Relaxed structures: GaAl3As4

One point defect at a time was put into GaAl3As4: Al vacancy (site 1 of 3); Al-on-Ga antisite; Al-on-As antisite (next to 5 Al and 1 Ga). The perfect cell has 32 atoms. Its lattice was held, and the atoms relaxed.

GaAl3As4 (P2/m), relaxed in PBE (VASP):
{"group": "P2/m", "cell": {"a": 6.079, "b": 3.801, "c": 6.573, "beta": 90.35}, "sites": [["Al", "1a", 0, 0, 0], ["Al", "1d", 0.5, 0, 0], ["Al", "1h", 0.5, 0.5, 0.5], ["As", "2m", 0.2584, 0, 0.3298], ["As", "2n", 0.251, 0.5, 0.8361], ["Ga", "1f", 0, 0.5, 0.5]]}

A neutral Al vacancy (site 1 of 3) in GaAl3As4 (P2/m), 32-atom cell, relaxed in PBE (VASP):
{"group": "C2/m", "cell": {"a": 12.158, "b": 15.206, "c": 8.926, "beta": 132.58}, "sites": [["Al", "2b", 0, 0.5, 0], ["Al", "4e", 0.25, 0.25, 0], ["Al", "4g", 0, 0.2489, 0], ["Al", "4i", 0.2344, 0, 0.9976], ["Al", "8j", 0.2499, 0.1231, 0.502], ["As", "4i", 0.2125, 0, 0.6724], ["As", "4i", 0.2224, 0.5, 0.6765], ["As", "8j", 0.0452, 0.1263, 0.8353], ["As", "8j", 0.0459, 0.3769, 0.8404], ["As", "8j", 0.2165, 0.2532, 0.6681], ["Ga", "4h", 0, 0.1305, 0.5], ["Ga", "4h", 0, 0.3838, 0.5]]}

A neutral Al-on-Ga antisite in GaAl3As4 (P2/m), 32-atom cell, relaxed in PBE (VASP):
{"group": "C2/m", "cell": {"a": 12.158, "b": 15.206, "c": 8.926, "beta": 132.58}, "sites": [["Al", "2c", 0, 0, 0.5], ["Al", "4f", 0.25, 0.25, 0.5], ["Al", "4g", 0, 0.1231, 0], ["Al", "4g", 0, 0.3752, 0], ["Al", "4i", 0.2495, 0.5, 0.4988], ["Al", "8j", 0.2499, 0.1253, 0.0003], ["As", "4i", 0.042, 0.5, 0.8356], ["As", "4i", 0.0437, 0, 0.8339], ["As", "8j", 0.0417, 0.2504, 0.8359], ["As", "8j", 0.2104, 0.1239, 0.669], ["As", "8j", 0.2154, 0.3753, 0.6698], ["Ga", "2d", 0, 0.5, 0.5], ["Ga", "4h", 0, 0.2504, 0.5]]}

A neutral Al-on-As antisite (next to 5 Al and 1 Ga) in GaAl3As4 (P2/m), 32-atom cell, relaxed in PBE (VASP):
32
Lattice="-6.0593 0 6.5547 6.0989 0 6.5916 6.0791 7.6029 0.0184" pbc="T T T"
Al 1.597 1.901 1.142
As -1.524 0.001 2.15
As 4.382 3.752 2.162
Al 3.032 5.701 3.268
Ga 6.057 5.689 3.265
Ga 0.007 1.901 3.371
Al 3.161 1.901 3.598
As 1.595 3.814 4.444
As 7.674 7.59 4.462
As -1.595 1.901 5.503
As 4.568 5.694 5.469
As 4.735 1.901 5.638
Al 9.129 3.945 6.531
Al 3.05 7.459 6.512
Al -0.014 0.044 6.566
Al 3.096 0.036 6.59
Al -0.014 3.757 6.566
Al 3.096 3.766 6.59
Al 6.117 3.963 6.57
Al 0.038 7.441 6.551
As 1.543 1.901 7.633
As 1.537 5.608 7.651
As 7.616 5.796 7.669
As -1.678 0.05 8.717
As 4.575 3.8 8.741
Ga 0.053 1.901 9.83
Al 3.086 1.901 9.831
Al 3.052 5.703 9.841
Ga 6.077 5.716 9.838
As 1.593 0.003 10.938
As 1.593 3.799 10.938
As 4.587 5.711 12.042
